Relaxed structures: AgBGeS4

In AgBGeS4, every Ag atom was replaced by Li, Cu or Au. Each began in the structure of AgBGeS4, and the atoms and the lattice relaxed within its symmetry.

AgBGeS4 (I-4), relaxed in PBEsol (VASP):
{"group": "I-4", "cell": {"a": 5.535, "c": 8.857}, "sites": [["Ag", "2a", 0, 0, 0], ["B", "2d", 0, 0.5, 0.75], ["Ge", "2b", 0, 0, 0.5], ["S", "8g", 0.1988, 0.2676, 0.6468]]}

AgBGeS4 (I-4), relaxed in MS0 (VASP):
{"group": "I-4", "cell": {"a": 5.625, "c": 8.849}, "sites": [["Ag", "2a", 0, 0, 0], ["B", "2d", 0, 0.5, 0.75], ["Ge", "2b", 0, 0, 0.5], ["S", "8g", 0.1897, 0.2693, 0.6438]]}

LiBGeS4 (I-4), relaxed in MS0 (VASP):
{"group": "I-4", "cell": {"a": 5.532, "c": 8.664}, "sites": [["B", "2d", 0, 0.5, 0.75], ["Ge", "2b", 0, 0, 0.5], ["Li", "2a", 0, 0, 0], ["S", "8g", 0.1992, 0.2733, 0.6403]]}

LiBGeS4 (I-4), relaxed in HSE06 (VASP):
{"group": "I-4", "cell": {"a": 5.541, "c": 8.659}, "sites": [["B", "2d", 0, 0.5, 0.75], ["Ge", "2b", 0, 0, 0.5], ["Li", "2a", 0, 0, 0], ["S", "8g", 0.1986, 0.2722, 0.6411]]}

CuBGeS4 (I-4), relaxed in MS0 (VASP):
{"group": "I-4", "cell": {"a": 5.254, "c": 9.097}, "sites": [["B", "2d", 0, 0.5, 0.75], ["Cu", "2a", 0, 0, 0], ["Ge", "2b", 0, 0, 0.5], ["S", "8g", 0.2182, 0.276, 0.6402]]}

CuBGeS4 (I-4), relaxed in HSE06 (VASP):
{"group": "I-4", "cell": {"a": 5.278, "c": 9.071}, "sites": [["B", "2d", 0, 0.5, 0.75], ["Cu", "2a", 0, 0, 0], ["Ge", "2b", 0, 0, 0.5], ["S", "8g", 0.2156, 0.2736, 0.6411]]}

AuBGeS4 (I-4), relaxed in r2SCAN (VASP):
{"group": "I-4", "cell": {"a": 5.491, "c": 9.104}, "sites": [["Au", "2a", 0, 0, 0], ["B", "2d", 0, 0.5, 0.75], ["Ge", "2b", 0, 0, 0.5], ["S", "8g", 0.1996, 0.2676, 0.6451]]}

AuBGeS4 (I-4), relaxed in MS0 (VASP):
{"group": "I-4", "cell": {"a": 5.471, "c": 9.111}, "sites": [["Au", "2a", 0, 0, 0], ["B", "2d", 0, 0.5, 0.75], ["Ge", "2b", 0, 0, 0.5], ["S", "8g", 0.1996, 0.2697, 0.6442]]}

AuBGeS4 (I-4), relaxed in HSE06 (VASP):
{"group": "I-4", "cell": {"a": 5.485, "c": 9.1}, "sites": [["Au", "2a", 0, 0, 0], ["B", "2d", 0, 0.5, 0.75], ["Ge", "2b", 0, 0, 0.5], ["S", "8g", 0.1973, 0.2674, 0.6449]]}

AuBGeS4 (I-4), held on the lattice of AgBGeS4, relaxed in PBEsol (VASP):
{"group": "I-4", "cell": {"a": 5.535, "c": 8.856}, "sites": [["Au", "2a", 0, 0, 0], ["B", "2d", 0, 0.5, 0.75], ["Ge", "2b", 0, 0, 0.5], ["S", "8g", 0.2017, 0.2703, 0.6463]]}

AuBGeS4 (I-4), held on the lattice of AgBGeS4, relaxed in MS0 (VASP):
{"group": "I-4", "cell": {"a": 5.625, "c": 8.849}, "sites": [["Au", "2a", 0, 0, 0], ["B", "2d", 0, 0.5, 0.75], ["Ge", "2b", 0, 0, 0.5], ["S", "8g", 0.1942, 0.2741, 0.6423]]}

AuBGeS4 (I-4), held on the lattice of AgBGeS4, relaxed in HSE06 (VASP):
{"group": "I-4", "cell": {"a": 5.633, "c": 8.83}, "sites": [["Au", "2a", 0, 0, 0], ["B", "2d", 0, 0.5, 0.75], ["Ge", "2b", 0, 0, 0.5], ["S", "8g", 0.1918, 0.2712, 0.643]]}
